Relaxed structures: Ba2ZnNAs

In Ba2ZnNAs, a fraction x of the N atoms was replaced by P. Every composition used one cell of 10 atoms with 2 of these sites, and the atoms and the lattice relaxed.

Ba2ZnNAs (P21/m), relaxed in PBEsol (VASP):
{"group": "P2_1/m", "cell": {"a": 7.084, "b": 4.15, "c": 9.043, "beta": 108.29}, "sites": [["As", "2e", 0.3397, 0.25, 0.6966], ["Ba", "2e", 0.1846, 0.75, 0.3787], ["Ba", "2e", 0.2085, 0.75, 0.9633], ["N", "2e", 0.1734, 0.25, 0.171], ["Zn", "2e", 0.4585, 0.25, 0.2504]]}

Ba2ZnNAs (P21/m), relaxed in MS-PBEl (VASP):
{"group": "P2_1/m", "cell": {"a": 7.216, "b": 4.212, "c": 9.224, "beta": 108.51}, "sites": [["As", "2e", 0.344, 0.25, 0.7009], ["Ba", "2e", 0.1897, 0.75, 0.3791], ["Ba", "2e", 0.2064, 0.75, 0.9626], ["N", "2e", 0.1731, 0.25, 0.1728], ["Zn", "2e", 0.4545, 0.25, 0.2471]]}

Ba2ZnNAs (P21/m), relaxed in PBEsol+D3(BJ) (SIESTA):
{"group": "P2_1/m", "cell": {"a": 7.009, "b": 4.138, "c": 8.816, "beta": 107.4}, "sites": [["As", "2e", 0.339, 0.25, 0.6929], ["Ba", "2e", 0.1747, 0.75, 0.3802], ["Ba", "2e", 0.2136, 0.75, 0.9641], ["N", "2e", 0.1699, 0.25, 0.1707], ["Zn", "2e", 0.4555, 0.25, 0.2562]]}

Ba4Zn2PNAs2 (Pm), relaxed in MS-PBEl (VASP):
{"group": "Pm", "cell": {"a": 7.419, "b": 4.323, "c": 9.597, "beta": 106.93}, "sites": [["As", "1a", 0.3141, 0, 0.6819], ["As", "1b", 0.6498, 0.5, 0.297], ["Ba", "1a", 0.8072, 0, 0.5968], ["Ba", "1a", 0.8173, 0, 0.0679], ["Ba", "1b", 0.2027, 0.5, 0.3781], ["Ba", "1b", 0.2435, 0.5, 0.9782], ["N", "1a", 0.1868, 0, 0.1808], ["P", "1b", 0.8214, 0.5, 0.8331], ["Zn", "1a", 0.457, 0, 0.2502], ["Zn", "1b", 0.5002, 0.5, 0.7359]]}

Ba4Zn2PNAs2 (Pm), relaxed in PBEsol+D3(BJ) (SIESTA):
{"group": "Pm", "cell": {"a": 7.11, "b": 4.247, "c": 9.172, "beta": 105.42}, "sites": [["As", "1a", 0.3111, 0, 0.673], ["As", "1b", 0.6552, 0.5, 0.3083], ["Ba", "1a", 0.8073, 0, 0.0676], ["Ba", "1a", 0.8184, 0, 0.596], ["Ba", "1b", 0.1794, 0.5, 0.3768], ["Ba", "1b", 0.2566, 0.5, 0.9802], ["N", "1a", 0.1813, 0, 0.176], ["P", "1b", 0.8297, 0.5, 0.836], ["Zn", "1a", 0.4574, 0, 0.2621], ["Zn", "1b", 0.5036, 0.5, 0.7238]]}

Ba2ZnPAs (P21/m), relaxed in r2SCAN (VASP):
{"group": "P2_1/m", "cell": {"a": 7.657, "b": 4.393, "c": 9.81, "beta": 106.78}, "sites": [["As", "2e", 0.3283, 0.25, 0.6943], ["Ba", "2e", 0.1946, 0.75, 0.4042], ["Ba", "2e", 0.2315, 0.75, 0.9571], ["P", "2e", 0.183, 0.25, 0.1754], ["Zn", "2e", 0.4922, 0.25, 0.2643]]}
